Relaxed structures: Al5BP6

One point defect at a time was put into Al5BP6: P vacancy (site 5 of 6); Al interstitial; H interstitial. The perfect cell has 36 atoms. Its lattice was held, and the atoms relaxed.

Al5BP6 (Cm), relaxed in PBE (Quantum ESPRESSO):
{"group": "Cm", "cell": {"a": 12.531, "b": 3.764, "c": 10.808, "beta": 115.39}, "sites": [["Al", "2a", 0.1612, 0.5, 0.3208], ["Al", "2a", 0.1689, 0.5, 0.8447], ["Al", "2a", 0.3345, 0, 0.156], ["Al", "2a", 0.3364, 0, 0.6782], ["Al", "2a", 0.4978, 0.5, 0.501], ["B", "2a", 0.0024, 0, 0.0042], ["P", "2a", 0.0036, 0.5, 0.9019], ["P", "2a", 0.1522, 0, 0.1802], ["P", "2a", 0.163, 0, 0.7133], ["P", "2a", 0.3281, 0.5, 0.5409], ["P", "2a", 0.3559, 0.5, 0.0369], ["P", "2a", 0.4961, 0, 0.372]]}

A neutral Al interstitial in Al5BP6 (Cm), 36-atom cell, spin-polarized, relaxed in PBE (Quantum ESPRESSO):
37
Lattice="6.2655 -5.6467 -0.025 6.2655 5.6467 -0.025 -4.5953 0 9.7824" pbc="T T T"
B 6.226 -1.952 0.052
B 6.198 -5.278 0.215
P 4.215 -1.904 0.372
P 10.506 0.019 0.393
P 4.019 1.849 0.406
Al 9.68 -1.879 1.55
Al 3.482 -3.759 1.62
Al 3.387 -0.053 1.575
P 7.293 -1.896 1.779
P 1.021 -0.016 1.854
P 7.437 1.848 1.989
Al 6.823 -3.78 3.158
Al 6.808 -0.064 3.194
Al 6.763 3.739 3.188
P 4.5 -0.083 3.636
P 4.547 -3.815 3.686
P 4.47 3.712 3.663
Al 3.937 -1.945 4.934
Al 3.953 1.796 4.882
Al 3.927 5.597 4.924
P 1.667 1.712 5.247
P 1.619 -2.015 5.315
P 7.882 -0.102 5.303
Al 1.12 -0.137 6.614
Al 1.169 3.573 6.551
Al 7.339 1.763 6.671
P 5.111 -2.004 6.959
P -1.197 -0.037 6.991
P 5.002 1.765 6.967
Al 4.38 -3.825 8.242
Al 4.543 -0.145 8.242
Al 4.509 3.696 8.183
B 2.252 3.105 8.431
P 2.224 4.85 8.537
P 2.22 -0.414 8.722
P 2.057 -3.648 8.925
Al 1.71 1.611 9.736

A neutral H interstitial in Al5BP6 (Cm), 36-atom cell, spin-polarized, relaxed in PBE (Quantum ESPRESSO):
37
Lattice="6.2655 -5.6467 -0.025 6.2655 5.6467 -0.025 -4.5953 0 9.7824" pbc="T T T"
B 6.299 -1.957 0.005
B 6.243 1.452 0.029
P 10.585 -0.008 0.291
P 4.285 1.764 0.337
P 4.3 -1.92 0.359
Al 3.443 -0.052 1.532
Al 9.72 1.835 1.464
Al 3.536 3.711 1.459
P 7.392 -1.928 1.718
P 1.063 0.004 1.74
P 7.331 1.793 1.691
Al 6.79 3.72 3.016
Al 6.847 -3.778 3.127
Al 6.822 -0.038 3.074
P 4.531 -3.765 3.578
P 4.52 -0.025 3.617
P 4.51 3.745 3.588
Al 10.216 0.001 4.802
Al 3.934 -1.909 4.866
Al 3.958 1.873 4.864
P 1.614 -1.89 5.207
P 7.9 0.062 5.185
P 1.663 1.906 5.311
Al 7.354 -1.785 6.511
Al 1.071 -3.739 6.6
Al 1.15 -0.023 6.593
P 5.042 -1.885 6.934
P -1.173 0.043 6.892
P 4.992 1.891 6.967
Al -1.666 -1.799 8.227
Al 4.494 -0.025 8.24
Al -1.743 1.868 8.242
P 2.307 4.377 8.531
P 2.171 -3.688 8.783
P 2.158 -0.223 8.814
H 1.982 2.347 9.025
B 1.711 -5.448 9.744
